Relaxed structures: AgNCO

In AgNCO, one Ag atom in 8 was replaced by Ga, Nb or Pd. All runs used one cell of 32 atoms, in which the atoms and the lattice relaxed.

Ga substituting for Ag in AgNCO (P21/m), 1 in 8, relaxed in rVV10:
32
Lattice="-0.2675 6.7406 5.6338 -0.0565 -6.588 5.4785 6.477 -0.0386 5.3746" pbc="T T T"
C 0.841 -1.819 2.514
O 1.235 -1.908 3.646
N 2.744 1.707 4.116
Ag 3.139 0.042 5.376
Ag 3.031 3.355 5.462
Ag -0.049 0.213 5.598
Ag -0.158 6.565 5.628
N 3.622 -1.562 6.694
N 0.286 -1.412 6.887
N 0.166 5.003 7.015
O 1.679 -4.729 7.411
O 4.997 1.697 7.436
O 1.715 1.873 7.573
C 4.082 -1.474 7.809
C 3.898 4.996 7.885
C 0.797 -1.536 7.973
C 2.177 -4.807 8.498
C 5.466 1.728 8.543
C 2.165 1.842 8.685
O 4.538 -1.386 8.916
O 4.388 4.981 8.978
O 1.297 -1.718 9.054
N 5.945 1.764 9.65
N 2.635 1.816 9.8
Ga 5.88 -3.24 10.847
Ag 2.956 0.118 11.035
Ag 6.241 3.381 11.008
Ag 3.073 3.46 11.097
N 3.334 -1.582 12.264
O 4.755 1.641 12.907
C 5.281 1.48 13.985
N 5.812 1.401 15.062

Pd substituting for Ag in AgNCO (P21/m), 1 in 8, spin-polarized, relaxed in rVV10 (doubtful):
32
Lattice="-0.1084 6.3531 5.7547 0.0619 -6.2765 5.6898 6.5526 -0.0604 5.6978" pbc="T T T"
C 0.945 -1.534 2.396
O 1.411 -1.538 3.499
N 2.842 1.609 4.41
Ag 0.063 -6.185 5.671
Ag 3.088 -3.188 5.692
Pd 0.019 -3.119 5.706
Ag 3.265 -0.011 5.71
Ag -0.066 3.196 5.738
N 3.687 -1.631 7.01
N 0.37 4.824 7.034
N 0.447 -1.647 7.086
O 1.833 1.579 7.832
O 1.909 -4.741 7.91
O 5.118 1.516 7.921
C 4.186 -1.595 8.111
C 0.921 -1.594 8.199
C 4.151 4.756 8.226
C 2.27 1.575 8.948
C 2.405 -4.704 8.999
C 5.584 1.512 9.024
O 4.682 -1.558 9.2
O 1.386 -1.527 9.3
O 4.588 4.752 9.342
N 6.145 -4.652 10.024
N 6.051 1.507 10.141
N 2.713 1.571 10.074
Ag 3.503 -3.111 11.418
Ag 6.528 -0.113 11.439
Ag 3.241 0.027 11.432
N 3.77 -1.517 12.791
O 5.097 1.582 13.564
C 5.562 1.649 14.666

Pd substituting for Ag in AgNCO (P21/m), 1 in 8, spin-polarized, relaxed in r2SCAN+rVV10:
32
Lattice="0.0068 6.1907 5.7143 0.4032 -5.9435 5.467 6.7257 -0.0913 5.8281" pbc="T T T"
C 1.095 -1.579 2.455
O 1.481 -1.608 3.584
N 2.751 1.577 4.474
Pd 0.304 -2.91 5.529
Ag 3.411 -3.034 5.639
Ag 3.465 0.016 5.709
Ag 0.106 3.157 5.652
N 0.91 -1.428 6.834
N 4.18 -1.544 6.945
N 0.741 4.645 7.03
O 2.299 -4.507 7.716
O 2.075 1.583 7.754
O 5.449 1.641 7.835
C 1.333 -1.382 7.956
C 4.593 -1.474 8.068
C 4.415 4.623 8.278
C 2.741 -4.437 8.818
C 2.522 1.599 8.855
C 5.836 1.612 8.964
O 1.777 -1.322 9.056
O 5.035 -1.404 9.169
O 4.863 4.64 9.379
N 2.96 1.617 9.969
N 6.424 -4.484 10.052
N 6.197 1.578 10.103
Ag 3.922 -2.877 11.247
Ag 0.488 0.261 11.204
Ag 3.67 0.14 11.3
Ag 6.853 0.018 11.396
N 4.381 -1.337 12.63
O 5.564 1.602 13.544
C 6.008 1.661 14.644
